Relaxed structures: Li2AgBi

The Ag and Bi atoms of Li2AgBi were arranged in different patterns on the sites that they share. All patterns used one cell of 16 atoms with 8 of these sites, and the atoms and the lattice relaxed.

Li2AgBi (Fm-3m), relaxed in LDA (VASP):
{"group": "Fm-3m", "cell": {"a": 6.501}, "sites": [["Ag", "4b", 0, 0, 0.5], ["Bi", "4a", 0, 0, 0], ["Li", "8c", 0.25, 0.25, 0.25]]}

Li2AgBi (P4/mmm), P4/mmm order with 67% unlike pairs, relaxed in LDA (VASP):
{"group": "P4/mmm", "cell": {"a": 4.173, "c": 4.105}, "sites": [["Ag", "1a", 0, 0, 0], ["Bi", "1c", 0.5, 0.5, 0], ["Li", "2e", 0, 0.5, 0.5]]}

Li2AgBi (P4/mmm), P4/mmm order with 33% unlike pairs, relaxed in LDA (VASP):
{"group": "P4/mmm", "cell": {"a": 3.261, "c": 6.76}, "sites": [["Ag", "1b", 0, 0, 0.5], ["Bi", "1a", 0, 0, 0], ["Li", "2h", 0.5, 0.5, 0.2827]]}
